Relaxed structures: TaSe2

In TaSe2, a fraction x of the Ta atoms was replaced by Nb. Every composition used one cell of 12 atoms with 4 of these sites, and the atoms and the lattice relaxed.

TaSe2 (Cmcm), relaxed in r2SCAN+D3(BJ) (VASP):
{"group": "Cmcm", "cell": {"a": 3.449, "b": 5.978, "c": 12.966}, "sites": [["Se", "8f", 0, 0.3336, 0.122], ["Ta", "4c", 0, 0.3331, 0.75]]}

TaSe2 (Cmcm), relaxed in rev-vdW-DF2 (VASP):
{"group": "Cmcm", "cell": {"a": 3.446, "b": 5.973, "c": 12.959}, "sites": [["Se", "8f", 0, 0.334, 0.1201], ["Ta", "4c", 0, 0.3327, 0.75]]}

Ta3NbSe8 (Imm2), relaxed in rev-vdW-DF2 (VASP):
{"group": "Imm2", "cell": {"a": 3.444, "b": 25.889, "c": 5.98}, "sites": [["Nb", "2b", 0, 0.5, 0.6757], ["Se", "4d", 0, 0.0659, 0.3348], ["Se", "4d", 0, 0.185, 0.6651], ["Se", "4d", 0, 0.315, 0.6648], ["Se", "4d", 0, 0.4359, 0.3354], ["Ta", "2a", 0, 0, 0.6604], ["Ta", "4d", 0, 0.25, 0.3318]]}

TaNb3Se8 (Imm2), relaxed in r2SCAN+D3(BJ) (VASP):
{"group": "Imm2", "cell": {"a": 3.452, "b": 25.819, "c": 5.994}, "sites": [["Nb", "2a", 0, 0, 0.6786], ["Nb", "4d", 0, 0.25, 0.3317], ["Se", "4d", 0, 0.063, 0.3359], ["Se", "4d", 0, 0.1856, 0.6649], ["Se", "4d", 0, 0.3143, 0.6652], ["Se", "4d", 0, 0.4345, 0.3345], ["Ta", "2b", 0, 0.5, 0.6571]]}

TaNb3Se8 (Imm2), relaxed in rev-vdW-DF2 (VASP):
{"group": "Imm2", "cell": {"a": 3.445, "b": 25.79, "c": 5.981}, "sites": [["Nb", "2a", 0, 0, 0.3246], ["Nb", "4d", 0, 0.25, 0.668], ["Se", "4d", 0, 0.0643, 0.6648], ["Se", "4d", 0, 0.1847, 0.335], ["Se", "4d", 0, 0.3153, 0.3347], ["Se", "4d", 0, 0.4338, 0.6654], ["Ta", "2b", 0, 0.5, 0.3398]]}

NbSe2 (Cmcm), relaxed in rev-vdW-DF2 (VASP):
{"group": "Cmcm", "cell": {"a": 3.447, "b": 5.978, "c": 12.868}, "sites": [["Nb", "4c", 0, 0.3329, 0.75], ["Se", "8f", 0, 0.3339, 0.1192]]}
